Relaxed structures: Cu8P

Films of Cu8P with (100) faces were cut to different thicknesses. Each has the bulk's composition, and bare surfaces. The in-plane lattice was held at the bulk's, and all atoms relaxed.

Cu8P (I4/mmm), relaxed in r2SCAN+D3(BJ):
{"group": "I4/mmm", "cell": {"a": 7.529, "c": 3.585}, "sites": [["Cu", "8h", 0.1657, 0.1657, 0.5], ["Cu", "8i", 0, 0.3328, 0], ["P", "2a", 0, 0, 0]]}

The (100) surface of Cu8P (I4/mmm), 3.8 Å film, relaxed in r2SCAN:
9
Lattice="3.6117 0 0 0 7.5932 0 0 0 15.5291" pbc="T T F"
Cu 0 0 6.578
Cu 0 2.535 6.586
Cu 0 5.058 6.586
Cu 1.806 1.256 7.765
P 1.806 3.797 7.765
Cu 1.806 6.337 7.765
Cu 0 2.535 8.943
Cu 0 5.058 8.943
Cu 0 0 8.951

The (100) surface of Cu8P (I4/mmm), 3.8 Å film, relaxed in PBEsol:
9
Lattice="3.5919 0 0 0 7.5611 0 0 0 15.5291" pbc="T T F"
Cu 0 0 6.578
Cu 0 2.531 6.584
Cu 0 5.03 6.584
Cu 1.796 1.255 7.765
P 1.796 3.781 7.765
Cu 1.796 6.307 7.765
Cu 0 2.531 8.945
Cu 0 5.03 8.945
Cu 0 0 8.951

The (100) surface of Cu8P (I4/mmm), 3.8 Å film, relaxed in r2SCAN+D3(BJ):
9
Lattice="3.5841 0 0 0 7.5291 0 0 0 15.5291" pbc="T T F"
Cu 0 0 6.571
Cu 0 2.516 6.579
Cu 0 5.014 6.579
Cu 1.792 1.249 7.765
P 1.792 3.765 7.765
Cu 1.792 6.28 7.765
Cu 0 0 8.958
Cu 0 2.516 8.951
Cu 0 5.014 8.951

The (100) surface of Cu8P (I4/mmm), 7.6 Å film, relaxed in r2SCAN+D3(BJ):
18
Lattice="3.5841 0 0 0 7.5291 0 0 0 19.3096" pbc="T T F"
Cu 0 0 6.622
Cu 0 2.494 6.564
Cu 0 5.035 6.564
P 1.792 3.765 7.174
Cu 1.792 1.283 7.748
Cu 1.792 6.246 7.748
Cu 0 0 9.05
Cu 0 2.526 9.056
Cu 0 5.003 9.056
Cu 1.792 1.238 10.254
Cu 1.792 3.765 10.259
Cu 1.792 6.291 10.254
Cu 0 2.481 11.562
Cu 0 5.048 11.562
P 0 0 12.135
Cu 1.792 1.27 12.746
Cu 1.792 3.765 12.688
Cu 1.792 6.259 12.746

The (100) surface of Cu8P (I4/mmm), 11.3 Å film, relaxed in r2SCAN:
27
Lattice="3.6117 0 0 0 7.5932 0 0 0 23.0901" pbc="T T F"
Cu 0 0 6.634
Cu 0 2.52 6.567
Cu 0 5.073 6.567
P 1.806 3.797 7.132
Cu 1.806 1.304 7.733
Cu 1.806 6.289 7.733
Cu 0 0 9.035
Cu 0 2.554 9.051
Cu 0 5.039 9.051
Cu 1.806 1.262 10.29
Cu 1.806 3.797 10.263
Cu 1.806 6.331 10.29
P 0 0 11.545
Cu 0 2.54 11.545
Cu 0 5.053 11.545
Cu 1.806 1.262 12.8
Cu 1.806 3.797 12.827
Cu 1.806 6.331 12.8
Cu 0 2.554 14.039
Cu 0 5.039 14.039
Cu 0 0 14.055
Cu 1.806 1.304 15.357
Cu 1.806 6.289 15.357
P 1.806 3.797 15.958
Cu 0 0 16.456
Cu 0 2.52 16.523
Cu 0 5.073 16.523

The (100) surface of Cu8P (I4/mmm), 11.3 Å film, relaxed in PBEsol:
27
Lattice="3.5919 0 0 0 7.5611 0 0 0 23.0901" pbc="T T F"
Cu 0 0 6.646
Cu 0 2.517 6.593
Cu 0 5.044 6.593
P 1.796 3.781 7.268
Cu 1.796 1.291 7.751
Cu 1.796 6.27 7.751
Cu 0 0 9.051
Cu 0 2.543 9.058
Cu 0 5.018 9.058
Cu 1.796 1.255 10.298
Cu 1.796 3.781 10.261
Cu 1.796 6.306 10.298
P 0 0 11.545
Cu 0 2.527 11.545
Cu 0 5.034 11.545
Cu 1.796 1.255 12.793
Cu 1.796 3.781 12.83
Cu 1.796 6.306 12.793
Cu 0 0 14.039
Cu 0 2.543 14.032
Cu 0 5.018 14.032
Cu 1.796 1.291 15.34
Cu 1.796 6.27 15.34
P 1.796 3.781 15.822
Cu 0 0 16.445
Cu 0 2.517 16.497
Cu 0 5.044 16.497

The (100) surface of Cu8P (I4/mmm), 11.3 Å film, relaxed in r2SCAN+D3(BJ):
27
Lattice="3.5841 0 0 0 7.5291 0 0 0 23.0901" pbc="T T F"
Cu 0 0 6.641
Cu 0 2.497 6.578
Cu 0 5.032 6.578
P 1.792 3.765 7.203
Cu 1.792 1.289 7.754
Cu 1.792 6.24 7.754
Cu 0 0 9.047
Cu 0 2.534 9.059
Cu 0 4.995 9.059
Cu 1.792 1.251 10.298
Cu 1.792 3.765 10.269
Cu 1.792 6.278 10.298
P 0 0 11.545
Cu 0 2.517 11.545
Cu 0 5.012 11.545
Cu 1.792 1.251 12.792
Cu 1.792 3.765 12.821
Cu 1.792 6.278 12.792
Cu 0 0 14.043
Cu 0 2.534 14.031
Cu 0 4.995 14.031
Cu 1.792 1.289 15.336
Cu 1.792 6.24 15.336
P 1.792 3.765 15.887
Cu 0 0 16.449
Cu 0 2.497 16.512
Cu 0 5.032 16.512

The (100) surface of Cu8P (I4/mmm), 15.1 Å film, relaxed in r2SCAN:
36
Lattice="3.6117 0 0 0 7.5932 0 0 0 26.8706" pbc="T T F"
Cu 0 0 6.643
Cu 0 2.521 6.559
Cu 0 5.072 6.559
P 1.806 3.797 7.159
Cu 1.806 1.299 7.729
Cu 1.806 6.295 7.729
Cu 0 2.551 9.034
Cu 0 5.042 9.034
Cu 0 0 9.052
Cu 1.806 1.267 10.276
Cu 1.806 3.797 10.255
Cu 1.806 6.327 10.276
Cu 0 2.529 11.528
Cu 0 5.064 11.528
P 0 0 11.582
Cu 1.806 1.26 12.792
Cu 1.806 3.797 12.796
Cu 1.806 6.333 12.792
Cu 0 0 14.074
Cu 0 2.537 14.079
Cu 0 5.057 14.079
Cu 1.806 1.268 15.343
P 1.806 3.797 15.289
Cu 1.806 6.326 15.343
Cu 0 0 16.616
Cu 0 2.53 16.595
Cu 0 5.063 16.595
Cu 1.806 1.246 17.836
Cu 1.806 3.797 17.819
Cu 1.806 6.348 17.836
Cu 0 2.498 19.142
Cu 0 5.095 19.142
P 0 0 19.712
Cu 1.806 3.797 20.228
Cu 1.806 1.275 20.312
Cu 1.806 6.318 20.312

The (100) surface of Cu8P (I4/mmm), 15.1 Å film, relaxed in PBEsol:
36
Lattice="3.5919 0 0 0 7.5611 0 0 0 26.8706" pbc="T T F"
Cu 0 2.517 6.597
Cu 0 5.044 6.597
Cu 0 0 6.658
P 1.796 3.781 7.314
Cu 1.796 1.284 7.755
Cu 1.796 6.277 7.755
Cu 0 0 9.074
Cu 0 2.538 9.051
Cu 0 5.023 9.051
Cu 1.796 1.257 10.295
Cu 1.796 3.781 10.251
Cu 1.796 6.304 10.295
Cu 0 2.516 11.537
Cu 0 5.045 11.537
P 0 0 11.59
Cu 1.796 1.253 12.797
Cu 1.796 3.781 12.795
Cu 1.796 6.308 12.797
Cu 0 0 14.076
Cu 0 2.527 14.074
Cu 0 5.034 14.074
Cu 1.796 1.265 15.334
P 1.796 3.781 15.28
Cu 1.796 6.296 15.334
Cu 0 0 16.62
Cu 0 2.523 16.576
Cu 0 5.038 16.576
Cu 1.796 1.243 17.819
Cu 1.796 3.781 17.797
Cu 1.796 6.319 17.819
Cu 0 2.497 19.116
Cu 0 5.065 19.116
P 0 0 19.557
Cu 1.796 3.781 20.212
Cu 1.796 1.263 20.273
Cu 1.796 6.298 20.273

The (100) surface of Cu8P (I4/mmm), 15.1 Å film, relaxed in r2SCAN+D3(BJ):
36
Lattice="3.5841 0 0 0 7.5291 0 0 0 26.8706" pbc="T T F"
Cu 0 2.498 6.584
Cu 0 5.031 6.584
Cu 0 0 6.661
P 1.792 3.765 7.249
Cu 1.792 1.283 7.764
Cu 1.792 6.246 7.764
Cu 0 0 9.077
Cu 0 2.531 9.055
Cu 0 4.998 9.055
Cu 1.792 1.254 10.298
Cu 1.792 3.765 10.272
Cu 1.792 6.275 10.298
Cu 0 2.506 11.539
Cu 0 5.023 11.539
P 0 0 11.594
Cu 1.792 1.249 12.798
Cu 1.792 3.765 12.799
Cu 1.792 6.28 12.798
Cu 0 0 14.072
Cu 0 2.516 14.073
Cu 0 5.013 14.073
Cu 1.792 1.259 15.332
P 1.792 3.765 15.276
Cu 1.792 6.27 15.332
Cu 0 0 16.599
Cu 0 2.511 16.572
Cu 0 5.018 16.572
Cu 1.792 1.233 17.815
Cu 1.792 3.765 17.793
Cu 1.792 6.296 17.815
Cu 0 2.482 19.107
Cu 0 5.048 19.107
P 0 0 19.622
Cu 1.792 3.765 20.21
Cu 1.792 1.266 20.287
Cu 1.792 6.263 20.287
